Relaxed structures: Pt5S5Se3Te2

In Pt5S5Se3Te2, one Se atom in 9 (site 1 of 3) was replaced by I or Bi. All runs used one cell of 45 atoms, in which the atoms and the lattice relaxed.

Pt5S5Se3Te2 (P3m1), relaxed in r2SCAN+D3(BJ) (our DFT code):
{"group": "P3m1", "cell": {"a": 3.707, "c": 25.522}, "sites": [["Pt", "1c", "2/3", "1/3", 0.0028], ["Pt", "1c", "2/3", "1/3", 0.1976], ["Pt", "1c", "2/3", "1/3", 0.3917], ["Pt", "1c", "2/3", "1/3", 0.6045], ["Pt", "1c", "2/3", "1/3", 0.8121], ["S", "1a", 0, 0, 0.1526], ["S", "1b", "1/3", "2/3", 0.2424], ["S", "1b", "1/3", "2/3", 0.4375], ["S", "1b", "1/3", "2/3", 0.6522], ["S", "1b", "1/3", "2/3", 0.8595], ["Se", "1a", 0, 0, 0.3412], ["Se", "1a", 0, 0, 0.9519], ["Se", "1b", "1/3", "2/3", 0.0539], ["Te", "1a", 0, 0, 0.5461], ["Te", "1a", 0, 0, 0.7541]]}

Pt5S5Se3Te2 (P3m1), relaxed in HSE06+D3(BJ) (our DFT code) (doubtful: it relaxed to a cell whose proportions differ from the given one's by over 8%):
{"group": "P3m1", "cell": {"a": 3.69, "c": 23.511}, "sites": [["Pt", "1c", "2/3", "1/3", 0.1906], ["Pt", "1c", "2/3", "1/3", 0.3979], ["Pt", "1c", "2/3", "1/3", 0.6059], ["Pt", "1c", "2/3", "1/3", 0.8004], ["Pt", "1c", "2/3", "1/3", 0.9955], ["S", "1a", 0, 0, 0.8483], ["S", "1b", "1/3", "2/3", 0.1404], ["S", "1b", "1/3", "2/3", 0.3475], ["S", "1b", "1/3", "2/3", 0.5575], ["S", "1b", "1/3", "2/3", 0.7528], ["Se", "1a", 0, 0, 0.0497], ["Se", "1a", 0, 0, 0.66], ["Se", "1b", "1/3", "2/3", 0.9414], ["Te", "1a", 0, 0, 0.2521], ["Te", "1a", 0, 0, 0.46]]}

Pt5S5Se3Te2 (P3m1), relaxed in optB88-vdW (CP2K):
{"group": "P3m1", "cell": {"a": 3.768, "c": 25.919}, "sites": [["Pt", "1b", "1/3", "2/3", 0.0039], ["Pt", "1b", "1/3", "2/3", 0.1986], ["Pt", "1b", "1/3", "2/3", 0.3926], ["Pt", "1b", "1/3", "2/3", 0.6033], ["Pt", "1b", "1/3", "2/3", 0.8116], ["S", "1a", 0, 0, 0.1534], ["S", "1c", "2/3", "1/3", 0.2437], ["S", "1c", "2/3", "1/3", 0.4384], ["S", "1c", "2/3", "1/3", 0.6506], ["S", "1c", "2/3", "1/3", 0.8587], ["Se", "1a", 0, 0, 0.3415], ["Se", "1a", 0, 0, 0.9525], ["Se", "1c", "2/3", "1/3", 0.0554], ["Te", "1a", 0, 0, 0.5436], ["Te", "1a", 0, 0, 0.7522]]}

I substituting for Se (site 1 of 3) in Pt5S5Se3Te2 (P3m1), 1 in 9, relaxed in r2SCAN+D3(BJ) (our DFT code):
{"group": "P31m", "cell": {"a": 6.433, "c": 25.826}, "sites": [["I", "1a", 0, 0, 0.0585], ["Pt", "3c", 0, 0.333, 0.206], ["Pt", "3c", 0, 0.3334, 0.3967], ["Pt", "3c", 0, 0.3338, 0.6041], ["Pt", "3c", 0, 0.3343, 0.8066], ["Pt", "3c", 0, 0.3383, 0.9931], ["S", "1a", 0, 0, 0.2503], ["S", "1a", 0, 0, 0.4419], ["S", "1a", 0, 0, 0.6515], ["S", "1a", 0, 0, 0.8551], ["S", "2b", "1/3", "2/3", 0.2501], ["S", "2b", "1/3", "2/3", 0.4418], ["S", "2b", "1/3", "2/3", 0.651], ["S", "2b", "1/3", "2/3", 0.8531], ["S", "3c", 0, 0.6644, 0.1616], ["Se", "2b", "1/3", "2/3", 0.0442], ["Se", "3c", 0, 0.6666, 0.3469], ["Se", "3c", 0, 0.6688, 0.9428], ["Te", "3c", 0, 0.667, 0.5466], ["Te", "3c", 0, 0.6673, 0.7495]]}

I substituting for Se (site 1 of 3) in Pt5S5Se3Te2 (P3m1), 1 in 9, relaxed in rVV10 (our DFT code):
{"group": "P31m", "cell": {"a": 6.582, "c": 25.706}, "sites": [["I", "1a", 0, 0, 0.9376], ["Pt", "3c", 0, 0.3331, 0.7948], ["Pt", "3c", 0, 0.3336, 0.6037], ["Pt", "3c", 0, 0.334, 0.3977], ["Pt", "3c", 0, 0.3345, 0.1936], ["Pt", "3c", 0, 0.3392, 0.0032], ["S", "1a", 0, 0, 0.1441], ["S", "1a", 0, 0, 0.3492], ["S", "1a", 0, 0, 0.5575], ["S", "1a", 0, 0, 0.7494], ["S", "2b", "1/3", "2/3", 0.1461], ["S", "2b", "1/3", "2/3", 0.3498], ["S", "2b", "1/3", "2/3", 0.5576], ["S", "2b", "1/3", "2/3", 0.7496], ["S", "3c", 0, 0.6635, 0.8401], ["Se", "2b", "1/3", "2/3", 0.9509], ["Se", "3c", 0, 0.6666, 0.6549], ["Se", "3c", 0, 0.6691, 0.0549], ["Te", "3c", 0, 0.6671, 0.4565], ["Te", "3c", 0, 0.6676, 0.2519]]}

I substituting for Se (site 1 of 3) in Pt5S5Se3Te2 (P3m1), 1 in 9, relaxed in HSE06+D3(BJ) (our DFT code) (doubtful: it relaxed to a cell whose proportions differ from the given one's by over 8%):
{"group": "P31m", "cell": {"a": 6.408, "c": 23.723}, "sites": [["I", "1a", 0, 0, 0.0626], ["Pt", "3c", 0, 0.3326, 0.2058], ["Pt", "3c", 0, 0.3334, 0.3978], ["Pt", "3c", 0, 0.3336, 0.6019], ["Pt", "3c", 0, 0.3338, 0.8055], ["Pt", "3c", 0, 0.3388, 0.9969], ["S", "1a", 0, 0, 0.2533], ["S", "1a", 0, 0, 0.4457], ["S", "1a", 0, 0, 0.652], ["S", "1a", 0, 0, 0.8567], ["S", "2b", "1/3", "2/3", 0.2529], ["S", "2b", "1/3", "2/3", 0.4456], ["S", "2b", "1/3", "2/3", 0.6515], ["S", "2b", "1/3", "2/3", 0.8548], ["S", "3c", 0, 0.663, 0.1587], ["Se", "2b", "1/3", "2/3", 0.0513], ["Se", "3c", 0, 0.6663, 0.3444], ["Se", "3c", 0, 0.6684, 0.9429], ["Te", "3c", 0, 0.6667, 0.5406], ["Te", "3c", 0, 0.667, 0.7446]]}

I substituting for Se (site 1 of 3) in Pt5S5Se3Te2 (P3m1), 1 in 9, relaxed in optB88-vdW (CP2K):
{"group": "P31m", "cell": {"a": 6.536, "c": 26.313}, "sites": [["I", "1a", 0, 0, 0.0616], ["Pt", "3c", 0, 0.333, 0.206], ["Pt", "3c", 0, 0.3334, 0.3964], ["Pt", "3c", 0, 0.3337, 0.6032], ["Pt", "3c", 0, 0.3344, 0.8074], ["Pt", "3c", 0, 0.339, 0.9949], ["S", "1a", 0, 0, 0.2504], ["S", "1a", 0, 0, 0.4414], ["S", "1a", 0, 0, 0.6499], ["S", "1a", 0, 0, 0.8549], ["S", "2b", "1/3", "2/3", 0.2503], ["S", "2b", "1/3", "2/3", 0.4414], ["S", "2b", "1/3", "2/3", 0.6496], ["S", "2b", "1/3", "2/3", 0.8534], ["S", "3c", 0, 0.6642, 0.1616], ["Se", "2b", "1/3", "2/3", 0.0462], ["Se", "3c", 0, 0.6666, 0.3461], ["Se", "3c", 0, 0.6695, 0.9444], ["Te", "3c", 0, 0.6668, 0.5445], ["Te", "3c", 0, 0.6675, 0.7489]]}

Bi substituting for Se (site 1 of 3) in Pt5S5Se3Te2 (P3m1), 1 in 9, relaxed in r2SCAN+D3(BJ) (our DFT code):
{"group": "P31m", "cell": {"a": 6.454, "c": 25.221}, "sites": [["Bi", "1a", 0, 0, 0.0646], ["Pt", "3c", 0, 0.3327, 0.1998], ["Pt", "3c", 0, 0.3333, 0.3929], ["Pt", "3c", 0, 0.3336, 0.6031], ["Pt", "3c", 0, 0.3342, 0.8106], ["Pt", "3c", 0, 0.3393, 0.001], ["S", "1a", 0, 0, 0.2461], ["S", "1a", 0, 0, 0.4389], ["S", "1a", 0, 0, 0.6513], ["S", "1a", 0, 0, 0.859], ["S", "2b", "1/3", "2/3", 0.2443], ["S", "2b", "1/3", "2/3", 0.4387], ["S", "2b", "1/3", "2/3", 0.651], ["S", "2b", "1/3", "2/3", 0.8581], ["S", "3c", 0, 0.6692, 0.1542], ["Se", "2b", "1/3", "2/3", 0.0526], ["Se", "3c", 0, 0.6669, 0.3421], ["Se", "3c", 0, 0.6818, 0.9495], ["Te", "3c", 0, 0.6669, 0.5446], ["Te", "3c", 0, 0.6676, 0.7524]]}

Bi substituting for Se (site 1 of 3) in Pt5S5Se3Te2 (P3m1), 1 in 9, relaxed in rVV10 (our DFT code):
{"group": "P31m", "cell": {"a": 6.597, "c": 25.366}, "sites": [["Bi", "1a", 0, 0, 0.0662], ["Pt", "3c", 0, 0.3326, 0.2017], ["Pt", "3c", 0, 0.3333, 0.3943], ["Pt", "3c", 0, 0.3338, 0.6019], ["Pt", "3c", 0, 0.3345, 0.8085], ["Pt", "3c", 0, 0.3388, 0.0012], ["S", "1a", 0, 0, 0.2488], ["S", "1a", 0, 0, 0.441], ["S", "1a", 0, 0, 0.6507], ["S", "1a", 0, 0, 0.8577], ["S", "2b", "1/3", "2/3", 0.2469], ["S", "2b", "1/3", "2/3", 0.4407], ["S", "2b", "1/3", "2/3", 0.6503], ["S", "2b", "1/3", "2/3", 0.8566], ["S", "3c", 0, 0.6693, 0.1556], ["Se", "2b", "1/3", "2/3", 0.0536], ["Se", "3c", 0, 0.6671, 0.3426], ["Se", "3c", 0, 0.6818, 0.9487], ["Te", "3c", 0, 0.667, 0.5426], ["Te", "3c", 0, 0.6678, 0.7496]]}

Bi substituting for Se (site 1 of 3) in Pt5S5Se3Te2 (P3m1), 1 in 9, relaxed in HSE06+D3(BJ) (our DFT code):
{"group": "P31m", "cell": {"a": 6.412, "c": 23.547}, "sites": [["Bi", "1a", 0, 0, 0.9334], ["Pt", "3c", 0, 0.3327, 0.7969], ["Pt", "3c", 0, 0.3332, 0.6044], ["Pt", "3c", 0, 0.3336, 0.3987], ["Pt", "3c", 0, 0.3344, 0.1927], ["Pt", "3c", 0, 0.3412, 0.9991], ["S", "1a", 0, 0, 0.1422], ["S", "1a", 0, 0, 0.3484], ["S", "1a", 0, 0, 0.5561], ["S", "1a", 0, 0, 0.7479], ["S", "2b", "1/3", "2/3", 0.1429], ["S", "2b", "1/3", "2/3", 0.3488], ["S", "2b", "1/3", "2/3", 0.5565], ["S", "2b", "1/3", "2/3", 0.7503], ["S", "3c", 0, 0.6688, 0.8449], ["Se", "2b", "1/3", "2/3", 0.9445], ["Se", "3c", 0, 0.6672, 0.6581], ["Se", "3c", 0, 0.6819, 0.0532], ["Te", "3c", 0, 0.6669, 0.4603], ["Te", "3c", 0, 0.6677, 0.2538]]}

Bi substituting for Se (site 1 of 3) in Pt5S5Se3Te2 (P3m1), 1 in 9, relaxed in optB88-vdW (CP2K):
{"group": "P31m", "cell": {"a": 6.554, "c": 25.85}, "sites": [["Bi", "1a", 0, 0, 0.9351], ["Pt", "3c", 0, 0.3326, 0.7985], ["Pt", "3c", 0, 0.3333, 0.6061], ["Pt", "3c", 0, 0.3336, 0.3973], ["Pt", "3c", 0, 0.3343, 0.1901], ["Pt", "3c", 0, 0.3388, 0.9994], ["S", "1a", 0, 0, 0.1425], ["S", "1a", 0, 0, 0.3501], ["S", "1a", 0, 0, 0.5604], ["S", "1a", 0, 0, 0.7526], ["S", "2b", "1/3", "2/3", 0.1433], ["S", "2b", "1/3", "2/3", 0.3503], ["S", "2b", "1/3", "2/3", 0.5605], ["S", "2b", "1/3", "2/3", 0.7539], ["S", "3c", 0, 0.6682, 0.8438], ["Se", "2b", "1/3", "2/3", 0.9477], ["Se", "3c", 0, 0.6669, 0.657], ["Se", "3c", 0, 0.6812, 0.0511], ["Te", "3c", 0, 0.6669, 0.4567], ["Te", "3c", 0, 0.6676, 0.2493]]}
